Relaxed structures from a DFT study of Sn on As's site in As2Se3 (P21/c)

They can include metastable forms and reference structures, such as a clean host or a free molecule. Learned potentials proposed many of the starting structures, and made any amorphous part.

A periodic cell (As23Se36Sn, charge -1), relaxed in r2SCAN+rVV10:
60
Lattice="0 9.9959 0 0.1042 0 12.0943 12.9675 0 0.0064" pbc="T T T"
As 12.439 6.734 0.132
As 3.794 6.756 0.142
As 8.142 6.752 0.142
Se 0.099 8.801 1.159
Se 4.456 8.822 1.159
Se 8.798 8.817 1.161
Se 2.005 2.048 1.472
Se 6.208 2.031 1.48
Se 10.528 2.03 1.476
Se 2.281 5.945 1.864
Se 6.613 5.942 1.862
Se 10.934 5.934 1.874
As 6.026 8.071 2.841
As 1.665 8.077 2.851
As 10.351 8.062 2.865
As 0.475 2.902 3.208
As 4.779 3.042 3.189
As 9.125 3.092 3.189
Se 0.095 0.746 4.141
Se 8.452 0.944 4.128
Se 4.223 0.922 4.203
Se 0.295 7.017 4.576
Se 4.627 7.069 4.577
Se 8.916 7.072 4.571
Se 10.674 3.792 4.83
Se 2.018 3.799 4.862
Se 6.336 3.84 4.867
As 2.678 1.766 5.914
As 7.009 1.79 5.894
Sn 11.233 1.48 6.031
As 1.68 8.241 6.192
As 10.384 8.183 6.196
As 6.032 8.266 6.196
Se 11.016 6.089 7.225
Se 2.378 6.181 7.207
Se 6.699 6.2 7.213
Se 4.105 2.998 7.511
Se 8.436 3 7.496
Se 12.876 3.026 7.608
Se 0.159 9.035 7.922
Se 4.513 9.097 7.913
Se 8.907 9.067 7.92
As 8.271 6.947 8.893
As 12.558 6.885 8.899
As 3.923 6.966 8.893
As 2.682 2.023 9.236
As 7.036 1.989 9.226
As 11.481 2.042 9.271
Se 6.459 4.101 10.237
Se 2.213 4.141 10.285
Se 10.8 4.123 10.304
Se 2.507 7.971 10.611
Se 6.859 7.963 10.611
Se 11.159 7.956 10.604
Se 4.283 1.207 10.891
Se 8.596 1.204 10.9
Se 13.007 1.241 10.985
As 4.923 3.248 11.947
As 9.253 3.246 11.965
As 0.705 3.285 12.008

A periodic cell (As23Se36Sn, charge +1), relaxed in r2SCAN+rVV10:
60
Lattice="0 9.9959 0 0.1042 0 12.0943 12.9675 0 0.0064" pbc="T T T"
As 3.872 6.828 0.119
As 8.131 6.758 0.143
As 12.452 6.782 0.153
Se 0.115 8.827 1.241
Se 8.782 8.802 1.195
Se 4.507 8.862 1.196
Se 10.412 2.095 1.395
Se 2.092 2.082 1.507
Se 6.276 2.074 1.457
Se 6.592 5.911 1.841
Se 10.917 5.896 1.828
Se 2.374 5.956 1.847
As 1.72 8.046 2.867
As 6.048 8.025 2.869
As 10.315 7.97 2.875
As 0.82 3.418 3.042
As 9.042 3.008 3.131
As 4.845 3.094 3.169
Se 12.382 1.634 3.97
Se 8.442 0.89 4.119
Se 4.273 0.955 4.158
Se 8.931 6.844 4.559
Se 0.329 7.003 4.572
Se 4.62 7.027 4.579
Se 10.984 3.454 4.666
Se 6.377 3.832 4.888
Se 2.205 3.904 4.916
As 6.979 1.738 5.872
As 2.723 1.761 5.859
As 10.338 8.04 6.163
As 1.695 8.207 6.207
As 6.04 8.217 6.185
Sn 10.912 1.386 6.577
Se 11.005 6.002 7.22
Se 6.641 6.157 7.247
Se 2.372 6.18 7.274
Se 4.117 2.914 7.501
Se 8.468 2.947 7.473
Se 12.781 2.969 7.714
Se 0.131 8.986 7.914
Se 8.867 8.969 7.882
Se 4.525 9.093 7.885
As 12.552 6.846 8.906
As 8.222 6.889 8.922
As 3.942 6.994 8.922
As 2.732 1.925 9.249
As 7.012 1.91 9.213
As 11.469 2.012 9.466
Se 6.453 4.077 10.138
Se 2.235 4.077 10.226
Se 10.764 4.123 10.343
Se 11.162 7.948 10.606
Se 2.531 8.012 10.631
Se 6.851 7.976 10.618
Se 4.359 1.188 10.903
Se 8.545 1.186 10.908
Se 13.029 1.191 11.098
As 4.975 3.276 11.908
As 9.099 3.297 11.905
As 0.763 3.28 11.983

A periodic cell (As23Se36Sn, atomic moments summing to 0.7 μB), relaxed in r2SCAN+rVV10:
60
Lattice="0 9.9959 0 0.1042 0 12.0943 12.9675 0 0.0064" pbc="T T T"
As 12.432 6.721 0.13
As 3.781 6.758 0.146
As 8.139 6.745 0.156
Se 0.095 8.78 1.163
Se 4.443 8.818 1.17
Se 8.807 8.806 1.169
Se 6.217 2.043 1.477
Se 10.538 2.049 1.463
Se 2.014 2.071 1.468
Se 2.276 5.928 1.871
Se 6.611 5.944 1.88
Se 10.925 5.91 1.871
As 10.371 8.048 2.856
As 1.661 8.051 2.853
As 6.009 8.069 2.854
As 9.095 3.101 3.134
As 0.496 2.958 3.18
As 4.831 3.075 3.207
Se 12.973 0.772 4.057
Se 4.25 0.947 4.186
Se 8.589 0.949 4.177
Se 0.276 7.026 4.588
Se 4.615 7.053 4.584
Se 8.914 7.109 4.584
Se 10.602 3.915 4.787
Se 2.01 3.783 4.883
Se 6.42 3.818 4.887
Sn 11.245 1.649 5.862
As 2.717 1.748 5.912
As 7.059 1.752 5.91
As 10.349 8.234 6.218
As 1.683 8.252 6.186
As 6.013 8.252 6.205
Se 2.354 6.193 7.215
Se 6.667 6.191 7.236
Se 11.044 6.153 7.213
Se 8.538 2.899 7.511
Se 4.126 2.98 7.503
Se 12.783 2.916 7.634
Se 0.183 9.081 7.925
Se 4.498 9.102 7.918
Se 8.854 9.064 7.948
As 8.241 6.933 8.914
As 12.578 6.944 8.906
As 3.906 6.974 8.902
As 7.053 1.941 9.24
As 2.731 1.981 9.237
As 11.405 1.944 9.343
Se 2.182 4.108 10.233
Se 6.495 4.087 10.204
Se 10.779 4.078 10.275
Se 2.494 7.981 10.622
Se 6.841 7.954 10.632
Se 11.154 7.96 10.616
Se 4.323 1.212 10.904
Se 8.57 1.181 10.949
Se 13.002 1.21 11.004
As 4.959 3.272 11.934
As 0.692 3.284 11.979
As 9.234 3.254 11.958

A periodic cell (As23Se36Sn, charge -1), relaxed in r2SCAN+rVV10:
60
Lattice="0 9.9959 0 0.1042 0 12.0943 12.9675 0 0.0064" pbc="T T T"
As 3.814 6.741 0.149
As 12.402 6.723 0.139
As 8.132 6.756 0.153
Se 0.126 8.77 1.185
Se 4.456 8.806 1.176
Se 8.773 8.826 1.178
Se 6.212 2.044 1.465
Se 10.544 2.021 1.476
Se 2.056 2.072 1.471
Se 2.296 5.901 1.86
Se 6.616 5.932 1.879
Se 10.881 5.929 1.87
As 1.679 8.014 2.864
As 6.022 8.056 2.863
As 10.329 8.057 2.87
As 0.62 3.08 3.14
As 4.793 3.03 3.199
As 9.15 3.014 3.202
Se 12.998 0.954 4.122
Se 4.247 0.91 4.209
Se 8.547 0.907 4.222
Se 0.283 7.01 4.594
Se 4.626 7.034 4.586
Se 8.922 7.042 4.59
Se 10.736 3.811 4.832
Se 2.175 3.874 4.812
Se 6.382 3.824 4.865
As 2.703 1.815 5.903
As 7.026 1.78 5.916
As 11.512 1.798 5.882
As 1.702 8.212 6.19
As 6.026 8.239 6.205
As 10.325 8.241 6.215
Se 2.356 6.162 7.24
Se 6.681 6.173 7.23
Se 10.977 6.166 7.232
Se 12.881 2.999 7.434
Se 4.121 2.989 7.518
Se 8.438 2.994 7.525
Se 0.184 9.054 7.898
Se 4.506 9.072 7.918
Se 8.803 9.072 7.928
As 3.924 6.944 8.909
As 8.24 6.937 8.916
As 12.529 6.939 8.913
Sn 11.234 1.665 9.169
As 2.677 1.974 9.228
As 7 2.007 9.245
Se 2.13 4.092 10.219
Se 6.417 4.121 10.244
Se 10.792 4.087 10.317
Se 2.516 7.949 10.63
Se 6.829 7.964 10.629
Se 11.137 7.982 10.63
Se 4.279 1.203 10.901
Se 0.175 1.086 10.969
Se 8.506 1.236 10.969
As 0.627 3.167 11.937
As 4.896 3.254 11.962
As 9.271 3.309 11.97

A periodic cell (As23Se36Sn, charge +1), relaxed in r2SCAN+rVV10:
60
Lattice="0 9.9959 0 0.1042 0 12.0943 12.9675 0 0.0064" pbc="T T T"
As 8.095 6.81 0.142
As 12.427 6.763 0.148
As 3.776 6.73 0.153
Se 0.142 8.777 1.234
Se 4.383 8.776 1.223
Se 8.764 8.857 1.175
Se 6.22 2.026 1.449
Se 1.977 2.016 1.52
Se 10.543 2.098 1.497
Se 2.252 5.854 1.856
Se 6.594 5.933 1.852
Se 10.884 5.94 1.857
As 1.677 7.946 2.905
As 5.981 8.025 2.878
As 10.329 8.057 2.855
As 9.033 3.091 3.147
As 0.519 2.996 3.206
As 4.795 3.048 3.186
Se 8.468 0.924 4.073
Se 12.794 0.858 4.097
Se 4.295 0.888 4.163
Se 0.25 6.918 4.602
Se 4.607 6.974 4.6
Se 8.928 7.026 4.579
Se 6.349 3.825 4.868
Se 10.593 3.785 4.854
Se 2.046 3.694 4.953
As 11.197 1.643 5.742
As 7.003 1.727 5.825
As 2.786 1.618 5.922
As 1.659 8.151 6.191
As 5.997 8.206 6.198
As 10.364 8.192 6.18
Se 12.702 2.817 7.283
Se 2.318 6.123 7.276
Se 6.712 6.189 7.264
Se 10.957 6.163 7.29
Se 8.47 2.959 7.411
Se 4.161 2.865 7.532
Se 8.818 9.134 7.849
Se 4.469 9.035 7.907
Se 0.169 9.066 7.894
As 3.89 6.926 8.93
As 12.547 6.979 8.939
As 8.241 7.05 8.934
As 7.152 1.925 9.147
As 2.744 1.873 9.257
Sn 11.37 2.288 9.408
Se 2.133 4.009 10.213
Se 6.571 4.003 10.201
Se 10.668 4.485 10.46
Se 9.129 1.238 10.552
Se 2.482 7.952 10.639
Se 6.801 8.04 10.641
Se 11.181 8.062 10.649
Se 4.307 1.146 10.945
Se 12.939 1.144 11.071
As 4.974 3.234 11.894
As 0.684 3.24 12.015
As 9.235 3.254 11.996

A periodic cell (As23Se36Sn, atomic moments summing to 0.7 μB), relaxed in r2SCAN+rVV10:
60
Lattice="0 9.9959 0 0.1042 0 12.0943 12.9675 0 0.0064" pbc="T T T"
As 12.385 6.745 0.145
As 3.779 6.725 0.156
As 8.102 6.784 0.157
Se 0.122 8.771 1.21
Se 4.4 8.781 1.204
Se 8.741 8.844 1.193
Se 2.006 2.046 1.445
Se 6.239 2.033 1.435
Se 10.551 2.079 1.481
Se 2.252 5.863 1.857
Se 6.59 5.915 1.866
Se 10.866 5.929 1.872
As 1.662 7.968 2.882
As 5.986 8.022 2.87
As 10.308 8.054 2.866
As 0.59 3.043 3.142
As 4.819 3.015 3.193
As 9.108 3.043 3.19
Se 12.921 0.909 4.076
Se 4.294 0.87 4.173
Se 8.522 0.9 4.15
Se 0.244 6.958 4.595
Se 4.61 6.987 4.604
Se 8.909 7.031 4.593
Se 2.155 3.774 4.847
Se 6.38 3.8 4.879
Se 10.689 3.789 4.85
As 11.413 1.714 5.804
As 2.747 1.695 5.883
As 7.036 1.727 5.881
As 1.656 8.18 6.186
As 6.001 8.213 6.206
As 10.332 8.226 6.193
Se 12.835 2.921 7.338
Se 2.3 6.14 7.259
Se 6.712 6.181 7.254
Se 10.945 6.176 7.263
Se 4.131 2.899 7.51
Se 8.48 2.951 7.489
Se 4.472 9.039 7.915
Se 0.157 9.061 7.899
Se 8.819 9.118 7.901
As 3.882 6.92 8.916
As 8.25 7.004 8.937
As 12.51 6.965 8.935
As 2.706 1.903 9.231
As 7.072 1.96 9.213
Sn 11.242 1.973 9.253
Se 2.126 4.035 10.188
Se 6.47 4.068 10.209
Se 10.756 4.298 10.365
Se 2.486 7.94 10.637
Se 6.805 7.999 10.64
Se 11.129 8.031 10.646
Se 4.296 1.172 10.913
Se 8.755 1.271 10.856
Se 12.977 1.103 11.016
As 0.624 3.204 11.934
As 4.931 3.244 11.925
As 9.27 3.357 11.998

A periodic cell (As47Se72Sn, charge -1), relaxed in r2SCAN+rVV10:
120
Lattice="0.1042 9.9959 12.0943 -0.1042 9.9959 -12.0943 -12.9675 9.9959 -0.0064" pbc="T T T"
Se -2.471 12.022 -10.644
Se -6.448 15.911 -10.241
As -11.363 18.029 -9.269
As -3.873 13.028 -8.908
Se -13.034 20.92 -7.997
Se -4.47 10.912 -7.905
Se -12.757 17.02 -7.53
Se -8.432 17.026 -7.525
Se -2.278 13.803 -7.28
Se -6.633 13.809 -7.247
As -5.979 11.767 -6.188
As -1.534 11.788 -6.209
As -10.323 21.793 -6.204
As -2.731 8.264 -5.902
As -11.35 18.243 -5.937
As -7.039 18.257 -5.922
Se -2.065 6.204 -4.874
Se -10.691 16.196 -4.882
Se -6.38 16.204 -4.878
Se -2.089 16.176 -4.87
Se -0.15 13.004 -4.693
Se -8.893 12.989 -4.596
Se -4.607 13.021 -4.586
Se -8.919 22.985 -4.597
Se -4.257 9.081 -4.18
Se -12.861 19.088 -4.217
Se -8.557 19.105 -4.207
Se -4.231 19.102 -4.209
As -4.839 6.95 -3.205
As -0.487 6.974 -3.208
As -9.125 16.981 -3.209
As -4.802 16.98 -3.205
As -0.524 16.954 -3.194
Sn -1.829 11.699 -2.954
As -10.305 11.981 -2.878
As -6.022 12.009 -2.86
As -10.365 21.976 -2.866
As -6.003 21.973 -2.866
Se -2.255 4.099 -1.866
Se -10.893 14.105 -1.899
Se -6.613 14.13 -1.87
Se -10.887 24.096 -1.857
Se -2.271 14.121 -1.808
Se -6.235 7.966 -1.474
Se -1.892 7.975 -1.475
Se -10.535 17.98 -1.479
Se -6.211 17.991 -1.476
Se -1.908 18.012 -1.476
Se -0.09 1.209 -1.202
Se -8.74 11.201 -1.206
Se -12.884 21.094 -1.169
Se -8.754 21.188 -1.21
Se -4.422 21.192 -1.201
Se -4.51 11.241 -1.143
As -12.393 13.256 -0.17
As -12.425 23.159 -0.164
As -8.116 23.234 -0.161
As -3.769 3.245 -0.145
As -8.09 13.247 -0.138
As -3.754 13.32 -0.139
As -4.832 6.749 0.127
As -0.497 6.759 0.133
As -0.543 16.731 0.114
As -9.137 16.755 0.122
As -4.813 16.765 0.128
As -9.16 26.738 0.122
Se -8.505 8.802 1.163
Se -4.171 8.805 1.161
Se -12.795 18.795 1.185
Se -8.498 18.806 1.175
Se -4.178 18.82 1.184
Se -12.84 28.78 1.156
Se -10.976 12.024 1.394
Se -6.689 12.007 1.439
Se -2.37 12.014 1.449
Se -6.707 22.02 1.448
Se -10.957 22.043 1.502
Se -2.019 5.913 1.846
Se -10.646 15.892 1.839
Se -6.332 15.912 1.843
Se -10.677 25.899 1.838
Se -2.048 15.913 1.854
As -6.93 8.042 2.837
As -2.603 8.035 2.84
As -6.923 18.029 2.843
As -11.251 18.001 2.86
As -2.603 18.041 2.852
As -12.359 13.047 3.135
As -8.103 13.011 3.176
As -3.774 13.002 3.171
As -12.389 23.035 3.178
As -8.109 23.028 3.177
Se -8.671 10.9 4.185
Se -4.361 10.893 4.189
Se -0.013 10.921 4.193
Se -8.674 20.907 4.185
Se -4.012 7.027 4.565
Se -12.664 16.996 4.579
Se -8.327 17.013 4.569
Se -4.01 17.028 4.581
Se -10.751 13.835 4.763
Se -6.517 13.806 4.834
Se -2.216 13.796 4.854
Se -10.838 23.811 4.874
As -5.886 11.761 5.895
As -1.545 11.754 5.898
As -10.189 21.756 5.902
As -2.612 8.24 6.173
As -11.27 18.224 6.178
As -6.939 18.237 6.179
Se -10.622 16.171 7.223
Se -6.304 16.175 7.217
Se -4.488 12.985 7.501
Se -0.158 12.988 7.504
Se -12.786 19.073 7.894
Se -8.459 19.079 7.897
As -9.048 16.953 8.887
As -1.566 11.978 9.227
Se -6.473 14.095 10.228
Se -10.45 17.969 10.614

A periodic cell (As47Se72Sn, charge +1), relaxed in r2SCAN+rVV10:
120
Lattice="0.1042 9.9959 12.0943 -0.1042 9.9959 -12.0943 -12.9675 9.9959 -0.0064" pbc="T T T"
Se -2.523 12.088 -10.689
Se -6.438 15.948 -10.274
As -11.353 18.028 -9.256
As -3.985 13.082 -9.011
Se -4.549 10.938 -8.034
Se -0.234 10.906 -8.013
Se -12.769 17.014 -7.535
Se -8.432 17.027 -7.534
Se -6.665 13.848 -7.273
Se -2.435 13.811 -7.295
As -1.831 11.691 -6.366
As -6.034 11.758 -6.298
As -10.323 21.71 -6.209
As -2.685 8.241 -5.949
As -11.375 18.25 -5.936
As -7.042 18.259 -5.93
Se -2.089 6.205 -4.859
Se -10.72 16.208 -4.876
Se -6.378 16.22 -4.872
Se -2.078 16.224 -4.864
Se -0.383 12.909 -4.804
Se -4.578 12.999 -4.703
Se -8.863 12.97 -4.585
Se -8.965 22.97 -4.603
Se -4.236 9.139 -4.26
Se -12.89 19.095 -4.212
Se -8.56 19.1 -4.208
Se -4.243 19.144 -4.225
As -4.816 7.041 -3.205
As -0.487 6.981 -3.206
As -9.148 16.986 -3.208
As -4.817 17.037 -3.206
As -0.507 17.037 -3.199
As -5.897 11.975 -2.954
As -10.301 11.979 -2.872
As -10.36 21.952 -2.875
As -6.039 21.995 -2.879
Sn -1.705 12.347 -2.683
Se -2.273 4.128 -1.902
Se -6.443 14.031 -1.859
Se -10.864 14.107 -1.889
Se -10.983 24.07 -1.883
Se -3.919 11.214 -1.557
Se -2.433 14.512 -1.57
Se -1.885 7.997 -1.477
Se -6.231 8.063 -1.492
Se -10.555 17.988 -1.48
Se -6.243 18.019 -1.481
Se -1.878 18.105 -1.481
Se -0.103 1.24 -1.188
Se -8.729 11.182 -1.211
Se -8.79 21.212 -1.195
Se -4.466 21.232 -1.209
Se -0.119 11.16 -1.068
As -3.812 3.308 -0.202
As -8.059 13.224 -0.179
As -12.408 13.298 -0.179
As -8.142 23.283 -0.177
As -12.391 23.233 -0.073
As -3.803 13.186 -0.04
As -4.835 6.821 0.101
As -0.505 6.769 0.137
As -9.153 16.76 0.118
As -4.833 16.804 0.115
As -0.504 16.82 0.105
As -9.155 26.766 0.113
Se -4.186 8.875 1.147
Se -8.52 8.823 1.17
Se -12.806 18.804 1.193
Se -8.52 18.814 1.168
Se -4.183 18.847 1.166
Se -12.802 28.844 1.171
Se -11.029 12.07 1.44
Se -6.746 22.054 1.422
Se -6.712 11.992 1.453
Se -2.353 12.035 1.525
Se -10.973 22.024 1.504
Se -2.054 5.956 1.84
Se -10.66 15.896 1.838
Se -6.333 15.934 1.831
Se -2.013 15.96 1.829
Se -10.676 25.911 1.825
As -6.935 8.056 2.834
As -2.618 8.083 2.828
As -6.946 18.04 2.836
As -2.6 18.068 2.829
As -11.243 18.004 2.856
As -12.466 13.044 3.148
As -8.107 13.04 3.177
As -3.8 13.053 3.23
As -12.398 23.045 3.216
As -8.144 23.068 3.152
Se -8.699 10.916 4.161
Se -4.391 10.928 4.201
Se -0.04 10.928 4.199
Se -8.68 20.935 4.16
Se -4.023 7.058 4.553
Se -12.669 17.006 4.569
Se -8.336 17.012 4.562
Se -3.997 17.038 4.552
Se -10.922 13.775 4.872
Se -6.553 13.822 4.851
Se -2.216 13.83 4.874
Se -10.835 23.817 4.888
As -5.911 11.768 5.913
As -1.56 11.772 5.913
As -10.178 21.753 5.907
As -2.627 8.273 6.163
As -11.259 18.235 6.155
As -6.949 18.256 6.152
Se -10.617 16.192 7.223
Se -6.262 16.224 7.214
Se -4.516 13.004 7.5
Se -0.159 12.996 7.506
Se -12.759 19.124 7.863
Se -8.462 19.096 7.87
As -9.038 16.982 8.883
As -1.573 11.995 9.229
Se -6.535 14.124 10.191
Se -10.44 18.002 10.603

A periodic cell (As47Se72Sn, atomic moments summing to 0.6 μB), relaxed in r2SCAN+rVV10:
120
Lattice="0.1042 9.9959 12.0943 -0.1042 9.9959 -12.0943 -12.9675 9.9959 -0.0064" pbc="T T T"
Se -2.503 12.029 -10.668
Se -6.448 15.906 -10.259
As -11.361 18.015 -9.271
As -3.923 13.031 -8.953
Se -4.512 10.901 -7.967
Se -0.133 10.906 -8.011
Se -12.766 17.01 -7.537
Se -8.436 17.011 -7.533
Se -6.644 13.808 -7.253
Se -2.341 13.794 -7.294
As -1.652 11.731 -6.292
As -5.994 11.742 -6.234
As -10.324 21.732 -6.217
As -2.701 8.248 -5.933
As -11.371 18.241 -5.937
As -7.04 18.241 -5.931
Se -2.079 6.196 -4.873
Se -10.716 16.191 -4.887
Se -6.382 16.194 -4.877
Se -2.08 16.192 -4.875
Se -0.246 12.962 -4.763
Se -8.9 12.97 -4.605
Se -4.571 12.98 -4.629
Se -8.949 22.958 -4.6
Se -4.227 9.107 -4.215
Se -12.877 19.088 -4.209
Se -8.552 19.09 -4.21
Se -4.237 19.115 -4.218
As -4.818 6.992 -3.204
As -0.494 6.97 -3.211
As -9.143 16.971 -3.218
As -4.807 16.995 -3.213
As -0.514 16.979 -3.2
As -10.308 11.964 -2.882
As -5.972 11.98 -2.894
Sn -1.832 11.999 -2.855
As -10.364 21.947 -2.871
As -6.028 21.971 -2.874
Se -2.273 4.1 -1.886
Se -10.892 14.086 -1.899
Se -6.555 14.086 -1.879
Se -10.955 24.062 -1.88
Se -2.351 14.302 -1.723
Se -6.231 7.998 -1.482
Se -1.893 7.973 -1.474
Se -10.547 17.971 -1.484
Se -6.226 17.989 -1.485
Se -1.896 18.044 -1.485
Se -4.305 11.248 -1.252
Se -0.104 1.204 -1.199
Se -8.731 11.186 -1.215
Se -8.774 21.182 -1.204
Se -4.453 21.189 -1.209
Se -0.094 11.115 -1.11
As -3.795 3.252 -0.175
As -8.083 13.236 -0.165
As -12.409 13.257 -0.177
As -8.138 23.242 -0.164
As -3.798 13.319 -0.076
As -12.446 23.19 -0.14
As -0.503 6.746 0.132
As -4.836 6.766 0.116
As -9.144 16.746 0.113
As -4.82 16.771 0.117
As -0.525 16.758 0.101
As -9.161 26.738 0.115
Se -8.512 8.8 1.161
Se -4.175 8.815 1.161
Se -12.804 18.782 1.186
Se -8.512 18.798 1.168
Se -4.185 18.825 1.17
Se -12.827 28.798 1.156
Se -10.994 12.03 1.402
Se -6.692 11.999 1.429
Se -6.732 22.018 1.436
Se -2.382 12.045 1.479
Se -11.002 22.023 1.48
Se -2.038 5.911 1.837
Se -10.646 15.879 1.833
Se -6.332 15.916 1.835
Se -2.028 15.924 1.839
Se -10.677 25.889 1.831
As -6.934 8.029 2.83
As -2.609 8.032 2.837
As -6.934 18.027 2.835
As -2.606 18.042 2.833
As -11.249 17.985 2.852
As -12.398 13.035 3.129
As -8.097 13.016 3.164
As -3.798 13.029 3.209
As -12.42 23.026 3.187
As -8.124 23.028 3.172
Se -8.681 10.902 4.164
Se -4.385 10.903 4.186
Se -0.052 10.911 4.186
Se -8.688 20.903 4.173
Se -4.022 7.02 4.558
Se -12.664 16.982 4.572
Se -8.327 17.006 4.567
Se -4.004 17.027 4.567
Se -10.814 13.791 4.801
Se -6.544 13.802 4.847
Se -2.221 13.807 4.871
Se -10.855 23.801 4.866
As -1.569 11.749 5.904
As -5.901 11.751 5.902
As -10.204 21.742 5.894
As -2.629 8.244 6.163
As -11.264 18.218 6.159
As -6.941 18.244 6.164
Se -10.616 16.171 7.217
Se -6.273 16.198 7.213
Se -4.509 12.983 7.501
Se -0.17 12.976 7.504
Se -12.776 19.082 7.87
Se -8.463 19.077 7.881
As -9.042 16.956 8.882
As -1.58 11.97 9.227
Se -6.512 14.092 10.216
Se -10.446 17.973 10.606

A periodic cell (As23Se36Sn, charge +1), relaxed in r2SCAN+rVV10:
60
Lattice="0 9.9959 0 0.1042 0 12.0943 12.9675 0 0.0064" pbc="T T T"
As 0.885 3.664 0.066
As 12.459 6.815 0.104
As 3.831 6.853 0.11
As 8.133 6.703 0.158
Se 0.074 8.909 1.095
Se 8.785 8.763 1.18
Se 4.534 8.873 1.176
Se 2.108 2.112 1.452
Se 6.253 2.057 1.525
Se 10.426 1.984 1.596
Se 10.992 5.912 1.83
Se 2.312 6.053 1.842
Se 6.583 5.891 1.861
As 1.668 8.185 2.788
As 6.036 8.018 2.866
As 10.356 7.999 2.852
As 0.602 3.062 3.163
As 8.993 3.027 3.266
As 4.85 3.073 3.265
Se 0.045 0.901 4.021
Se 4.248 0.947 4.239
Se 8.452 0.866 4.211
Se 8.96 6.92 4.549
Se 0.325 7.096 4.522
Se 4.579 7.014 4.552
Se 10.681 3.759 4.827
Se 2.096 3.862 4.868
Se 6.412 3.788 4.977
As 11.436 1.687 5.715
As 2.674 1.785 5.92
As 7.023 1.684 5.965
As 10.358 8.095 6.164
As 6.016 8.193 6.155
As 1.715 8.271 6.163
Se 6.6 6.133 7.238
Se 11.057 6.07 7.233
Se 2.349 6.221 7.213
Se 12.701 2.794 7.397
Se 4.093 2.971 7.545
Se 8.546 2.876 7.586
Se 8.761 8.947 7.823
Se 0.186 9.066 7.921
Se 4.532 9.112 7.865
Sn 10.884 1.291 8.785
As 8.196 6.855 8.897
As 12.587 6.924 8.898
As 3.916 7.022 8.888
As 6.98 1.949 9.279
As 2.732 2.035 9.323
Se 6.538 4.108 10.241
Se 2.315 4.235 10.236
Se 11.062 3.668 10.474
Se 6.845 7.909 10.619
Se 11.117 7.934 10.578
Se 2.529 8.073 10.605
Se 4.362 1.243 10.942
Se 8.49 1.084 10.971
Se 12.558 1.953 11.132
As 5.005 3.308 11.984
As 9.187 3.114 12.063

A periodic cell (As23Se36Sn, charge +1), relaxed in HSE06:
60
Lattice="0 9.9959 0 0.1042 0 12.0943 12.9675 0 0.0064" pbc="T T T"
As 8.094 6.815 0.143
As 3.776 6.734 0.161
As 12.425 6.77 0.159
Se 0.133 8.775 1.236
Se 4.38 8.774 1.216
Se 8.749 8.847 1.179
Se 1.972 2.038 1.536
Se 6.2 2.046 1.464
Se 10.542 2.104 1.507
Se 2.249 5.881 1.845
Se 6.593 5.964 1.842
Se 10.871 5.972 1.846
As 10.315 8.07 2.848
As 1.674 7.957 2.891
As 5.971 8.039 2.865
As 0.53 3.016 3.221
As 4.798 3.052 3.192
As 9.051 3.092 3.153
Se 12.81 0.893 4.109
Se 8.473 0.95 4.077
Se 4.285 0.918 4.17
Se 0.27 6.957 4.598
Se 4.623 6.997 4.591
Se 8.94 7.052 4.574
Se 10.605 3.773 4.848
Se 2.058 3.704 4.945
Se 6.356 3.813 4.858
As 11.19 1.643 5.726
As 6.998 1.73 5.812
As 2.773 1.644 5.91
As 1.668 8.149 6.198
As 5.989 8.203 6.203
As 10.352 8.196 6.188
Se 12.647 2.774 7.309
Se 2.314 6.129 7.273
Se 6.701 6.196 7.262
Se 10.955 6.175 7.28
Se 8.439 2.938 7.399
Se 4.138 2.846 7.534
Se 8.805 9.103 7.845
Se 0.169 9.034 7.888
Se 4.459 9.01 7.899
As 3.883 6.917 8.917
As 8.233 7.032 8.921
As 12.54 6.966 8.925
As 7.168 1.914 9.15
As 2.746 1.865 9.262
Sn 11.381 2.308 9.459
Se 2.138 3.981 10.224
Se 6.593 3.962 10.217
Se 9.153 1.236 10.532
Se 10.667 4.501 10.508
Se 2.499 7.921 10.635
Se 6.817 8.012 10.629
Se 11.197 8.035 10.642
Se 4.321 1.148 10.926
Se 12.944 1.141 11.082
As 4.981 3.213 11.891
As 0.7 3.218 12.017
As 9.25 3.224 11.993

A periodic cell (As23Se36Sn, charge -1), relaxed in HSE06:
60
Lattice="0 9.9959 0 0.1042 0 12.0943 12.9675 0 0.0064" pbc="T T T"
As 12.4 6.728 0.152
As 3.807 6.75 0.159
As 8.129 6.761 0.162
Se 0.119 8.765 1.187
Se 4.442 8.805 1.179
Se 8.765 8.818 1.182
Se 10.527 2.048 1.477
Se 2.038 2.103 1.475
Se 6.199 2.061 1.465
Se 2.286 5.928 1.854
Se 6.606 5.961 1.87
Se 10.873 5.952 1.866
As 1.672 8.024 2.855
As 6.01 8.066 2.851
As 10.322 8.063 2.859
As 4.809 3.043 3.199
As 9.155 3.026 3.204
As 0.628 3.089 3.153
Se 12.997 0.984 4.124
Se 8.55 0.94 4.226
Se 4.252 0.95 4.217
Se 0.302 7.032 4.591
Se 4.639 7.06 4.582
Se 8.937 7.069 4.588
Se 10.742 3.801 4.827
Se 2.179 3.862 4.821
Se 6.388 3.814 4.86
As 2.706 1.817 5.901
As 7.031 1.785 5.912
As 11.509 1.8 5.87
As 1.696 8.206 6.204
As 6.022 8.234 6.212
As 10.325 8.239 6.219
Se 2.353 6.167 7.244
Se 6.669 6.181 7.232
Se 10.967 6.178 7.232
Se 12.868 2.981 7.425
Se 4.107 2.964 7.523
Se 8.421 2.97 7.531
Se 0.173 9.023 7.897
Se 4.498 9.041 7.912
Se 8.803 9.04 7.924
As 3.917 6.933 8.903
As 8.229 6.929 8.908
As 12.522 6.925 8.906
Sn 11.242 1.654 9.168
As 2.686 1.962 9.236
As 7.012 1.993 9.257
Se 2.146 4.066 10.225
Se 6.431 4.092 10.251
Se 10.801 4.058 10.327
Se 2.529 7.928 10.627
Se 6.844 7.936 10.63
Se 11.162 7.964 10.627
Se 4.283 1.211 10.897
Se 0.176 1.089 10.966
Se 8.512 1.242 10.973
As 0.643 3.159 11.927
As 4.907 3.248 11.949
As 9.271 3.301 11.965
